Ni3GaSi2 (P6/mmm)

This crystal was derived from Ni3ZnSi2 (P6/mmm) by replacing Zn by Ga.

Method
Structure relaxed by r2SCAN in our DFT code. Relaxed separately: PBEsol (our DFT code).

Computing times, on virtual CPUs of a shared AMD EPYC server
Method | k-points | One run
r2SCAN (our DFT code) | 9×9×10 | 30 s on 1 CPU
PBEsol (our DFT code) | 9×9×10 | 28 s on 1 CPU
MGGAC (VASP) | 9×9×10 | not given
rSCAN (GPAW) | 9×9×10 | not given
HSE06 (our DFT code) | 7×7×8 | 30 s on 4 CPUs
RPA@r2SCAN (VASP) | n/a | not given
PBEsol+DMFT (w2dynamics) | 14×12×12 | not given
One run is the wall time to compute the 6-atom cell from scratch, at fixed geometry with those k-points, plus any analysis of its bands, orbitals and charges, which differs between methods. The RPA's time for a cell covers about twenty starts of its program, on the primitive cell and several k-meshes, which count as one run. DMFT's k-points and times are for primitive cells, which can have fewer atoms, and one run covers its bands and all the iterations of its loop.

The properties listed below are for a state with no moment on Ni. The plasma energy is the unscreened one, from the bands' slopes on the Fermi surface, which was sampled on a fine grid of its own, and not on the k-mesh. It is not the plasmon's energy, which is shifted by transitions between bands. Among metals that have been measured, Drude fits to optical data mostly come within 10% of such values for simple and noble metals. They are up to about 40% lower for transition metals and their compounds, and lower still for strongly correlated ones. The mean over directions is a root mean square, and can be far from the value in any one direction: here the values in the basal plane and along c differ by a factor of up to 2.1. The resistivity is only the part that phonons cause in a perfect, ordered crystal, by the Boltzmann equation with harmonic phonons and no thermal expansion. In tests, half of 74 compounds measured 1.1 to 2 times r2SCAN's value, or 1.2 to 2.1 times PBEsol's, in part from their defects. A quarter measured more, carbides often several times as much, and a few about a third less than was computed. The mean over directions is the inverse of the mean conductivity, and is near a polycrystal's value.

Properties
Property | r2SCAN | PBEsol
Formation energy (eV/atom) | −0.457 | −0.527
Volume per atom (Å³) | 12.92 | 12.86
Resistivity from phonons at 300 K (mean over directions), in μΩ cm | 11.9 | 11.9
Drude plasma energy (mean over directions), in eV | 5.02 | 4.96

It has no band gap in r2SCAN, and the states at the Fermi level are mainly Ni d. It has none in HSE06 either. Dynamical mean-field theory (PBEsol+DMFT in w2dynamics; U = 8.5 eV and J = 0.93 eV on Ni d) describes the paramagnet at 600 K. Such results depend on U and J. The paramagnet is a Fermi liquid. It has a mass enhancement of 1.1 and no large unscreened d moment.

Stability
At 0 K, r2SCAN finds no imaginary vibration in a supercell of 216 atoms. The RPA's numerical error is about 5 meV per atom in a crystal with a clear gap and 15 in one without, or at times three times that, so it doesn't resolve smaller differences. Its formation energies count from magnetic elements whose own energies can be 0.1 to 0.2 eV per atom off. In RPA@r2SCAN (VASP), at the r2SCAN geometry, this crystal's formation energy from the elements is −0.393 eV/atom.

Structure
{"space_group": "P6/mmm (No. 191)", "abc_angstrom": [4.888, 4.888, 3.747], "angles": [90, 90, 120], "sites": [["Si", "2d", 0.3333, 0.6667, 0.5], ["Ni", "3f", 0, 0.5, 0], ["Ga", "1a", 0, 0, 0]]}